Relaxed structures: Fe2Co2PdPtNi2

In Fe2Co2PdPtNi2, a fraction x of the Ni atoms was replaced by Mn. Every composition used one cell of 8 atoms with 2 of these sites, and the atoms and the lattice relaxed.

Fe2Co2PdPtNi2 (R3m), spin-polarized, relaxed in PBE:
{"group": "R3m", "cell": {"a": 2.64, "c": 50.117}, "sites": [["Co", "3a", 0, 0, 0.1247], ["Co", "3a", 0, 0, 0.6242], ["Fe", "3a", 0, 0, 0.4983], ["Fe", "3a", 0, 0, 0.9979], ["Ni", "3a", 0, 0, 0.2523], ["Ni", "3a", 0, 0, 0.7526], ["Pd", "3a", 0, 0, 0.875], ["Pt", "3a", 0, 0, 0.375]]}
